Relaxed structures: PtPd8Zn2

Films of PtPd8Zn2 with (100) faces were cut to different thicknesses. Each has the bulk's composition, and bare surfaces. Indices refer to the conventional cell of the ordered crystal (C2/m). The in-plane lattice was held at the bulk's, and all atoms relaxed.

PtPd8Zn2 (C2/m), relaxed in PBEsol (VASP):
{"group": "C2/m", "cell": {"a": 13.901, "b": 3.881, "c": 6.054, "beta": 105.13}, "sites": [["Pd", "4i", 0.0447, 0.5, 0.7337], ["Pd", "4i", 0.0909, 0, 0.451], ["Pd", "4i", 0.1823, 0, 0.9106], ["Pd", "4i", 0.2277, 0.5, 0.6341], ["Pt", "2a", 0, 0, 0], ["Zn", "4i", 0.1376, 0.5, 0.1833]]}

The (100) surface of PtPd8Zn2 (C2/m), 6.7 Å film, relaxed in r2SCAN (VASP):
11
Lattice="3.918 0 0 0 6.1041 0 0 0 19.111" pbc="T T F"
Pd 0 4.778 6.599
Pd 1.959 0.629 7.136
Zn 0 2.398 7.708
Pd 1.959 4.183 8.285
Pd 0 0.024 8.97
Pt 1.959 1.83 9.555
Pd 0 3.636 10.141
Pd 1.959 5.581 10.826
Zn 0 1.262 11.403
Pd 1.959 3.031 11.975
Pd 0 4.986 12.512

The (100) surface of PtPd8Zn2 (C2/m), 6.7 Å film, relaxed in PBEsol (VASP):
11
Lattice="3.8814 0 0 0 6.0537 0 0 0 19.111" pbc="T T F"
Pd 0 4.769 6.621
Pd 1.941 0.606 7.164
Zn 0 2.383 7.704
Pd 1.941 4.156 8.297
Pd 0 0.024 8.977
Pt 1.941 1.815 9.555
Pd 0 3.606 10.134
Pd 1.941 5.528 10.814
Zn 0 1.247 11.407
Pd 1.941 3.024 11.947
Pd 0 4.915 12.489

The (100) surface of PtPd8Zn2 (C2/m), 13.4 Å film, relaxed in r2SCAN (VASP):
22
Lattice="3.918 0 0 0 6.1041 0 0 0 25.8199" pbc="T T F"
Pd 0 4.785 6.575
Pd 1.959 0.66 7.092
Zn 0 2.415 7.684
Pd 1.959 4.205 8.264
Pd 0 0.044 8.929
Pt 1.959 1.831 9.536
Pd 0 3.633 10.124
Pd 1.959 5.523 10.765
Zn 0 1.217 11.385
Pd 1.959 3.039 11.983
Pd 0 4.888 12.616
Pd 1.959 0.602 13.204
Pd 0 2.451 13.837
Zn 1.959 4.273 14.435
Pd 0 6.072 15.055
Pd 1.959 1.858 15.696
Pt 0 3.659 16.284
Pd 1.959 5.447 16.891
Pd 0 1.285 17.556
Zn 1.959 3.075 18.136
Pd 0 4.831 18.728
Pd 1.959 0.706 19.245

The (100) surface of PtPd8Zn2 (C2/m), 13.4 Å film, relaxed in PBEsol (VASP):
22
Lattice="3.8814 0 0 0 6.0537 0 0 0 25.8199" pbc="T T F"
Pd 0 4.786 6.627
Pd 1.941 0.63 7.157
Zn 0 2.399 7.71
Pd 1.941 4.17 8.302
Pd 0 0.039 8.97
Pt 1.941 1.819 9.571
Pd 0 3.606 10.15
Pd 1.941 5.47 10.782
Zn 0 1.208 11.405
Pd 1.941 3.021 11.994
Pd 0 4.848 12.617
Pd 1.941 0.597 13.203
Pd 0 2.424 13.826
Zn 1.941 4.238 14.415
Pd 0 6.029 15.038
Pd 1.941 1.84 15.67
Pt 0 3.626 16.249
Pd 1.941 5.406 16.85
Pd 0 1.275 17.518
Zn 1.941 3.046 18.11
Pd 0 4.815 18.662
Pd 1.941 0.659 19.193

The (100) surface of PtPd8Zn2 (C2/m), 20.1 Å film, relaxed in r2SCAN (VASP):
33
Lattice="3.918 0 0 0 6.1041 0 0 0 32.5289" pbc="T T F"
Pd 0 4.815 6.542
Pd 1.959 0.664 7.061
Zn 0 2.42 7.635
Pd 1.959 4.203 8.226
Pd 0 0.048 8.899
Pt 1.959 1.831 9.505
Pd 0 3.629 10.086
Pd 1.959 5.525 10.731
Zn 0 1.22 11.361
Pd 1.959 3.045 11.951
Pd 0 4.896 12.581
Pd 1.959 0.6 13.174
Pd 0 2.459 13.797
Zn 1.959 4.278 14.401
Pd 0 6.078 15.031
Pd 1.959 1.877 15.657
Pt 0 3.66 16.264
Pd 1.959 5.444 16.872
Pd 0 1.243 17.498
Zn 1.959 3.042 18.128
Pd 0 4.862 18.732
Pd 1.959 0.616 19.355
Pd 0 2.424 19.948
Pd 1.959 4.276 20.578
Zn 0 6.101 21.168
Pd 1.959 1.796 21.798
Pd 0 3.692 22.443
Pt 1.959 5.49 23.024
Pd 0 1.169 23.63
Pd 1.959 3.118 24.303
Zn 0 4.901 24.894
Pd 1.959 0.552 25.468
Pd 0 2.506 25.987

The (100) surface of PtPd8Zn2 (C2/m), 20.1 Å film, relaxed in PBEsol (VASP):
33
Lattice="3.8814 0 0 0 6.0537 0 0 0 32.5289" pbc="T T F"
Pd 0 4.798 6.621
Pd 1.941 0.638 7.151
Zn 0 2.407 7.702
Pd 1.941 4.177 8.296
Pd 0 0.047 8.964
Pt 1.941 1.826 9.567
Pd 0 3.611 10.142
Pd 1.941 5.479 10.777
Zn 0 1.22 11.402
Pd 1.941 3.033 11.994
Pd 0 4.861 12.61
Pd 1.941 0.602 13.201
Pd 0 2.439 13.82
Zn 1.941 4.25 14.42
Pd 0 6.035 15.041
Pd 1.941 1.854 15.66
Pt 0 3.63 16.264
Pd 1.941 5.406 16.869
Pd 0 1.226 17.488
Zn 1.941 3.011 18.109
Pd 0 4.821 18.709
Pd 1.941 0.604 19.328
Pd 0 2.399 19.919
Pd 1.941 4.227 20.535
Zn 0 6.04 21.126
Pd 1.941 1.781 21.752
Pd 0 3.649 22.387
Pt 1.941 5.434 22.962
Pd 0 1.159 23.565
Pd 1.941 3.083 24.233
Zn 0 4.854 24.827
Pd 1.941 0.569 25.378
Pd 0 2.463 25.908
